Computed properties of Zr2AgIn (Cmmm)

This crystal was built from Zr2ZnIn (Cmmm) by replacing Zn by Ag.

How was it computed?
Structure relaxed by r2SCAN in our DFT code. Relaxed separately: PBEsol (our DFT code).

Computing times, on virtual CPUs of a shared AMD EPYC server
Method | k-points | One run
r2SCAN (our DFT code) | 8×8×12 | 61 s on 1 CPU
PBEsol (our DFT code) | 8×8×12 | 34 s on 1 CPU
revTPSS (VASP) | 8×8×12 | not given
MS0 (VASP) | 8×8×12 | not given
HSE06 (our DFT code) | 7×7×10 | 57 s on 4 CPUs
HSEsol+SOC (our DFT code) | 7×7×10 | 2.4 min on 16 CPUs
RPA@r2SCAN (VASP) | n/a | not given
One run is the wall time to compute the 4-atom cell from scratch, at fixed geometry with those k-points, plus any analysis of its bands, orbitals and charges, which differs between methods. The RPA's time for a cell covers about twenty starts of its program, on the primitive cell and several k-meshes, which count as one run.

The plasma energy is the unscreened one, from the bands' slopes on the Fermi surface, which was sampled on a fine grid of its own, and not on the k-mesh. It is not the plasmon's energy, which is shifted by transitions between bands. Among metals that have been measured, Drude fits to optical data mostly come within 10% of such values for simple and noble metals. They are up to about 40% lower for transition metals and their compounds, and lower still for strongly correlated ones. The mean over directions is a root mean square. The resistivity is only the part that phonons cause in a perfect, ordered crystal, by the Boltzmann equation with harmonic phonons and no thermal expansion. In tests, half of 74 compounds measured 1.1 to 2 times r2SCAN's value, or 1.2 to 2.1 times PBEsol's, in part from their defects. A quarter measured more, carbides often several times as much, and a few about a third less than was computed. The mean over directions is the inverse of the mean conductivity, and is near a polycrystal's value.

Where are the atoms?
data_Zr2AgIn
_symmetry_space_group_name_H-M 'Cmmm'
_symmetry_Int_Tables_number 65
_cell_length_a 5.949
_cell_length_b 8.65
_cell_length_c 3.245
_cell_angle_alpha 90
_cell_angle_beta 90
_cell_angle_gamma 90
loop_
_atom_site_label
_atom_site_fract_x
_atom_site_fract_y
_atom_site_fract_z
Ag1 0 0.5 0.5
Zr1 0.25 0.25 0
In1 0 0 0.5

What is known of its stability?
At 0 K, r2SCAN finds no imaginary vibration in a supercell of 64 atoms, though the machine-learned potential PET-OMAD-S finds a vibration that is very soft or unstable. The RPA's numerical error is about 5 meV per atom in a crystal with a clear gap and 15 in one without, or at times three times that, so it doesn't resolve smaller differences. In RPA@r2SCAN (VASP), at the r2SCAN geometry, this crystal's formation energy from the elements is −0.190 eV/atom.

What does the calculation predict?
Formation energy (eV/atom): r2SCAN gives −0.224, PBEsol gives −0.235
Volume per atom (Å³): r2SCAN gives 20.88, PBEsol gives 20.19
Resistivity from phonons at 300 K (mean over directions), in μΩ cm: r2SCAN gives 24.8, PBEsol gives 21.2
Drude plasma energy (mean over directions), in eV: r2SCAN gives 5.32, PBEsol gives 5.43

It has no band gap in r2SCAN, and the states at the Fermi level are mainly Zr d. It has none in HSE06 or HSEsol+SOC either.